Relaxed structures: SrRuO3

In SrRuO3, one Ru atom in 8 was replaced by Cr or Cd. All runs used one cell of 40 atoms, in which the atoms and the lattice relaxed.

Cr substituting for Ru in SrRuO3 (I4/mcm), 1 in 8, spin-polarized, relaxed in r2SCAN:
{"group": "I4/m", "cell": {"a": 7.799, "c": 15.876}, "sites": [["Cr", "2a", 0, 0, 0], ["O", "4e", 0, 0, 0.1261], ["O", "4e", 0, 0, 0.3763], ["O", "8g", 0, 0.5, 0.1243], ["O", "8h", 0.0377, 0.7498, 0], ["O", "8h", 0.0413, 0.7488, 0.5], ["O", "16i", 0.0445, 0.2496, 0.2506], ["Ru", "2b", 0, 0, 0.5], ["Ru", "4c", 0, 0.5, 0], ["Ru", "4d", 0, 0.5, 0.25], ["Ru", "4e", 0, 0, 0.2502], ["Sr", "16i", 0.2465, 0.7535, 0.1231]]}

Cr substituting for Ru in SrRuO3 (I4/mcm), 1 in 8, spin-polarized, relaxed in PBEsol (doubtful):
{"group": "I4/m", "cell": {"a": 7.734, "c": 15.72}, "sites": [["Cr", "2a", 0, 0, 0], ["O", "4e", 0, 0, 0.1232], ["O", "4e", 0, 0, 0.3752], ["O", "8g", 0, 0.5, 0.1249], ["O", "8h", 0.0372, 0.7547, 0], ["O", "8h", 0.0411, 0.7493, 0.5], ["O", "16i", 0.0479, 0.2498, 0.2499], ["Ru", "2b", 0, 0, 0.5], ["Ru", "4c", 0, 0.5, 0], ["Ru", "4d", 0, 0.5, 0.25], ["Ru", "4e", 0, 0, 0.2498], ["Sr", "16i", 0.2467, 0.7523, 0.123]]}

Cd substituting for Ru in SrRuO3 (I4/mcm), 1 in 8, spin-polarized, relaxed in r2SCAN:
{"group": "I4/m", "cell": {"a": 7.841, "c": 16.173}, "sites": [["Cd", "2a", 0, 0, 0], ["O", "4e", 0, 0, 0.1361], ["O", "4e", 0, 0, 0.3782], ["O", "8g", 0, 0.5, 0.1249], ["O", "8h", 0.0563, 0.7525, 0.5], ["O", "8h", 0.0596, 0.7327, 0], ["O", "16i", 0.0423, 0.25, 0.2528], ["Ru", "2b", 0, 0, 0.5], ["Ru", "4c", 0, 0.5, 0], ["Ru", "4d", 0, 0.5, 0.25], ["Ru", "4e", 0, 0, 0.2532], ["Sr", "16i", 0.2468, 0.2495, 0.1263]]}

Cd substituting for Ru in SrRuO3 (I4/mcm), 1 in 8, spin-polarized, relaxed in PBEsol (doubtful):
{"group": "I4/m", "cell": {"a": 7.814, "c": 15.937}, "sites": [["Cd", "2a", 0, 0, 0], ["O", "4e", 0, 0, 0.1378], ["O", "4e", 0, 0, 0.3804], ["O", "8g", 0, 0.5, 0.1241], ["O", "8h", 0.0608, 0.7488, 0.5], ["O", "8h", 0.061, 0.7344, 0], ["O", "16i", 0.0429, 0.2498, 0.2544], ["Ru", "2b", 0, 0, 0.5], ["Ru", "4c", 0, 0.5, 0], ["Ru", "4d", 0, 0.5, 0.25], ["Ru", "4e", 0, 0, 0.2565], ["Sr", "16i", 0.2433, 0.2483, 0.1258]]}
